Pb7S6Te (R-3m)

The starting structure is that of PbS (Fm-3m), with 1/7 of the S replaced by Te in one ordered arrangement.

Our DFT code relaxed the cell in r2SCAN, with our DFT code's soft PAW datasets, plane waves to 500 eV, Gaussian smearing of 0.02 eV. A copy was also relaxed with PBEsol (our DFT code), the machine-learned potential PET-MAD-S 1.6 and LAK (VASP).

Computing times, on virtual CPUs of a shared AMD EPYC server
Method | k-points | One run
r2SCAN (our DFT code) | 7×7×7 | 75 s on 2 CPUs
r2SCAN (VASP) | 7×7×7 | not given
PBEsol (our DFT code) | 7×7×7 | 80 s on 1 CPU
LAK (VASP) | 7×7×7 | not given
HSE06 (our DFT code) | 3×3×3 | 49 s on 2 CPUs
PET-MAD-S 1.6 | n/a | under 1 s on 1 CPU
One run is the wall time to compute the 14-atom cell from scratch, at fixed geometry with those k-points, plus any analysis of its bands, orbitals and charges, which differs between methods. Semilocal runs correct the energies, forces and stresses of HSE06 (our DFT code) for a coarse k-mesh, and a single run's time leaves them out.

The formation energy's elemental references include the S8 molecule.

Formation energy (eV/atom): r2SCAN gives −0.654, PBEsol gives −0.527, PET-MAD-S 1.6 gives −0.670, LAK gives −0.737
Bulk modulus (GPa): PBEsol gives 57, PET-MAD-S 1.6 gives 53
Shear modulus (GPa): PBEsol gives 32, PET-MAD-S 1.6 gives 26

The polar vibrations of monochalcogenides of Ge, Sn or Pb are sensitive to the pseudopotential, the basis and, with a narrow gap or none, the k-mesh. Under one functional, two programs can differ on them by tens of cm⁻¹, and even on whether the cell is stable, so a difference between methods needn't come from the functional. At 0 K, PBEsol finds no imaginary vibration at the zone centre.

data_Pb7S6Te
_symmetry_space_group_name_H-M 'R-3m'
_symmetry_Int_Tables_number 166
_cell_length_a 4.281
_cell_length_b 4.281
_cell_length_c 73.322
_cell_angle_alpha 90
_cell_angle_beta 90
_cell_angle_gamma 120
loop_
_atom_site_label
_atom_site_fract_x
_atom_site_fract_y
_atom_site_fract_z
S1 0 0 0.2175
S2 0 0 0.0695
S3 0 0 0.3565
Te1 0 0 0.5
Pb1 0 0 0.1388
Pb2 0 0 0.426
Pb3 0 0 0.287
Pb4 0 0 0